Relaxed structures: ZrTi2Ni9

Films of ZrTi2Ni9 with (0001) faces were cut to different thicknesses. Each has the bulk's composition, and bare surfaces. The in-plane lattice was held at the bulk's, and all atoms relaxed.

ZrTi2Ni9 (R-3m), relaxed in r2SCAN:
{"group": "R-3m", "cell": {"a": 5.124, "c": 18.797}, "sites": [["Ni", "9e", 0, 0.5, 0], ["Ni", "18h", 0.0159, 0.508, 0.2212], ["Ti", "6c", 0, 0, 0.2188], ["Zr", "3a", 0, 0, 0]]}

ZrTi2Ni9 (R-3m), relaxed in PBEsol:
{"group": "R-3m", "cell": {"a": 5.102, "c": 18.729}, "sites": [["Ni", "9e", 0, 0.5, 0], ["Ni", "18h", 0.015, 0.5075, 0.2212], ["Ti", "6c", 0, 0, 0.219], ["Zr", "3a", 0, 0, 0]]}

ZrTi2Ni9 (R-3m), relaxed in r2SCAN+SOC:
{"group": "R-3m", "cell": {"a": 5.125, "c": 18.797}, "sites": [["Ni", "9e", 0, 0.5, 0], ["Ni", "18h", 0.0159, 0.508, 0.2212], ["Ti", "6c", 0, 0, 0.2188], ["Zr", "3a", 0, 0, 0]]}

The (0001) surface of ZrTi2Ni9 (R-3m), 6.2 Å film, relaxed in r2SCAN:
12
Lattice="5.1242 0 0 -2.5621 4.4377 0 0 0 17.2821" pbc="T T F"
Ti 0 0 6.612
Ni -1.266 2.227 6.561
Ni 1.266 2.227 6.561
Ni 0 4.421 6.561
Ni 0 1.479 8.641
Zr 2.562 1.479 8.641
Ni -1.281 3.698 8.641
Ni 1.281 3.698 8.641
Ni 1.266 0.731 10.721
Ni 3.858 0.731 10.721
Ti 0 2.958 10.67
Ni 2.562 2.975 10.721

The (0001) surface of ZrTi2Ni9 (R-3m), 6.2 Å film, relaxed in PBEsol:
12
Lattice="5.1018 0 0 -2.5509 4.4183 0 0 0 17.2821" pbc="T T F"
Ti 0 0 6.618
Ni -1.262 2.217 6.569
Ni 1.262 2.217 6.569
Ni 0 4.403 6.569
Ni 0 1.473 8.641
Zr 2.551 1.473 8.641
Ni -1.275 3.682 8.641
Ni 1.275 3.682 8.641
Ni 1.262 0.729 10.713
Ni 3.84 0.729 10.713
Ti 0 2.946 10.664
Ni 2.551 2.961 10.713

The (0001) surface of ZrTi2Ni9 (R-3m), 6.2 Å film, relaxed in r2SCAN+SOC:
12
Lattice="5.1247 0 0 -2.5623 4.4381 0 0 0 17.2821" pbc="T T F"
Ti 0 0 6.611
Ni -1.267 2.227 6.561
Ni 1.267 2.227 6.561
Ni 0 4.421 6.561
Ni 0 1.479 8.641
Zr 2.562 1.479 8.641
Ni -1.281 3.698 8.641
Ni 1.281 3.698 8.641
Ni 1.267 0.731 10.721
Ni 3.858 0.731 10.721
Ti 0 2.959 10.671
Ni 2.562 2.976 10.721

The (0001) surface of ZrTi2Ni9 (R-3m), 12.5 Å film, relaxed in r2SCAN:
24
Lattice="5.1242 0 0 -2.5621 4.4377 0 0 0 23.5257" pbc="T T F"
Ti 0 0 6.63
Ni -1.262 2.23 6.55
Ni 1.262 2.23 6.55
Ni 0 4.415 6.55
Ni 0 1.482 8.649
Zr 2.562 1.479 8.586
Ni -1.279 3.697 8.649
Ni 1.279 3.697 8.649
Ni 1.223 0.706 10.741
Ni 3.902 0.706 10.741
Ni 2.562 3.026 10.741
Ti 0 2.958 10.804
Ti 2.562 1.479 12.722
Ni 0 1.412 12.785
Ni -1.34 3.732 12.785
Ni 1.34 3.732 12.785
Ni 1.283 0.741 14.877
Ni 3.841 0.741 14.877
Zr 0 2.958 14.94
Ni 2.562 2.956 14.877
Ti 0 0 16.896
Ni 2.562 0.022 16.976
Ni 1.3 2.208 16.976
Ni 3.824 2.208 16.976

The (0001) surface of ZrTi2Ni9 (R-3m), 12.5 Å film, relaxed in PBEsol:
24
Lattice="5.1018 0 0 -2.5509 4.4183 0 0 0 23.5257" pbc="T T F"
Ti 0 0 6.646
Ni -1.257 2.22 6.57
Ni 1.257 2.22 6.57
Ni 0 4.398 6.57
Zr 2.551 1.473 8.6
Ni 0 1.475 8.659
Ni -1.274 3.681 8.659
Ni 1.274 3.681 8.659
Ni 1.221 0.705 10.745
Ni 3.881 0.705 10.745
Ni 2.551 3.009 10.745
Ti 0 2.946 10.803
Ti 2.551 1.473 12.723
Ni 0 1.41 12.781
Ni -1.33 3.714 12.781
Ni 1.33 3.714 12.781
Ni 1.277 0.737 14.867
Ni 3.825 0.737 14.867
Zr 0 2.946 14.926
Ni 2.551 2.944 14.867
Ti 0 0 16.88
Ni 2.551 0.021 16.956
Ni 1.293 2.199 16.956
Ni 3.808 2.199 16.956

The (0001) surface of ZrTi2Ni9 (R-3m), 12.5 Å film, relaxed in r2SCAN+SOC:
24
Lattice="5.1247 0 0 -2.5623 4.4381 0 0 0 23.5257" pbc="T T F"
Ni -1.261 2.23 6.549
Ni 1.261 2.23 6.549
Ni 0 4.415 6.549
Ti 0 0 6.631
Ni 0 1.482 8.649
Zr 2.562 1.479 8.584
Ni -1.279 3.697 8.649
Ni 1.279 3.697 8.649
Ni 1.223 0.706 10.741
Ni 3.902 0.706 10.741
Ni 2.562 3.026 10.741
Ti 0 2.959 10.803
Ti 2.562 1.479 12.722
Ni 0 1.412 12.785
Ni -1.34 3.732 12.785
Ni 1.34 3.732 12.785
Ni 1.284 0.741 14.876
Ni 3.841 0.741 14.876
Zr 0 2.959 14.942
Ni 2.562 2.956 14.876
Ti 0 0 16.895
Ni 2.562 0.023 16.977
Ni 1.301 2.208 16.977
Ni 3.824 2.208 16.977

The (0001) surface of ZrTi2Ni9 (R-3m), 18.7 Å film, relaxed in r2SCAN:
36
Lattice="5.1242 0 0 -2.5621 4.4377 0 0 0 29.7693" pbc="T T F"
Ni -1.261 2.23 6.541
Ni 1.261 2.23 6.541
Ni 0 4.415 6.541
Ti 0 0 6.624
Ni 0 1.483 8.647
Zr 2.562 1.479 8.571
Ni -1.278 3.696 8.647
Ni 1.278 3.696 8.647
Ni 1.224 0.707 10.738
Ni 3.9 0.707 10.738
Ni 2.562 3.024 10.738
Ti 0 2.958 10.787
Ti 2.562 1.479 12.728
Ni 0 1.406 12.783
Ni -1.345 3.735 12.783
Ni 1.345 3.735 12.783
Ni 1.281 0.74 14.885
Ni 3.843 0.74 14.885
Zr 0 2.958 14.885
Ni 2.562 2.958 14.885
Ti 0 0 17.041
Ni 2.562 0.074 16.986
Ni 1.345 2.182 16.986
Ni 3.779 2.182 16.986
Ni 1.338 0.772 19.032
Ni 3.786 0.772 19.032
Ni 2.562 2.893 19.032
Ti 0 2.958 18.983
Ni -1.278 2.221 21.122
Ni 1.278 2.221 21.122
Ni 0 4.434 21.122
Zr 0 0 21.199
Ti 2.562 1.479 23.145
Ni 0 1.502 23.228
Ni -1.261 3.687 23.228
Ni 1.261 3.687 23.228

The (0001) surface of ZrTi2Ni9 (R-3m), 18.7 Å film, relaxed in PBEsol:
36
Lattice="5.1018 0 0 -2.5509 4.4183 0 0 0 29.7693" pbc="T T F"
Ni -1.257 2.22 6.573
Ni 1.257 2.22 6.573
Ni 0 4.397 6.573
Ti 0 0 6.653
Zr 2.551 1.473 8.596
Ni 0 1.476 8.669
Ni -1.273 3.68 8.669
Ni 1.273 3.68 8.669
Ni 1.222 0.706 10.753
Ni 3.88 0.706 10.753
Ti 0 2.946 10.798
Ni 2.551 3.007 10.753
Ti 2.551 1.473 12.739
Ni 0 1.404 12.791
Ni -1.335 3.716 12.791
Ni 1.335 3.716 12.791
Ni 1.275 0.736 14.885
Ni 3.826 0.736 14.885
Zr 0 2.946 14.885
Ni 2.551 2.946 14.885
Ti 0 0 17.03
Ni 2.551 0.069 16.979
Ni 1.335 2.175 16.979
Ni 3.767 2.175 16.979
Ni 1.329 0.767 19.016
Ni 3.773 0.767 19.016
Ti 0 2.946 18.972
Ni 2.551 2.884 19.016
Ni -1.273 2.211 21.101
Ni 1.273 2.211 21.101
Ni 0 4.415 21.101
Zr 0 0 21.174
Ti 2.551 1.473 23.117
Ni 0 1.494 23.197
Ni -1.257 3.671 23.197
Ni 1.257 3.671 23.197

The (0001) surface of ZrTi2Ni9 (R-3m), 18.7 Å film, relaxed in r2SCAN+SOC:
36
Lattice="5.1247 0 0 -2.5623 4.4381 0 0 0 29.7693" pbc="T T F"
Ni -1.261 2.231 6.54
Ni 1.261 2.231 6.54
Ni 0 4.415 6.54
Ti 0 0 6.625
Ni 0 1.483 8.647
Zr 2.562 1.479 8.57
Ni -1.278 3.697 8.647
Ni 1.278 3.697 8.647
Ni 1.224 0.707 10.737
Ni 3.9 0.707 10.737
Ni 2.562 3.024 10.737
Ti 0 2.959 10.787
Ti 2.562 1.479 12.728
Ni 0 1.406 12.783
Ni -1.345 3.735 12.783
Ni 1.345 3.735 12.783
Ni 1.281 0.74 14.885
Ni 3.844 0.74 14.885
Zr 0 2.959 14.885
Ni 2.562 2.959 14.885
Ti 0 0 17.041
Ni 2.562 0.074 16.986
Ni 1.345 2.182 16.986
Ni 3.78 2.182 16.986
Ni 1.338 0.772 19.032
Ni 3.787 0.772 19.032
Ni 2.562 2.893 19.032
Ti 0 2.959 18.982
Ni -1.278 2.221 21.123
Ni 1.278 2.221 21.123
Ni 0 4.434 21.123
Zr 0 0 21.2
Ti 2.562 1.479 23.144
Ni 0 1.503 23.229
Ni -1.261 3.687 23.229
Ni 1.261 3.687 23.229
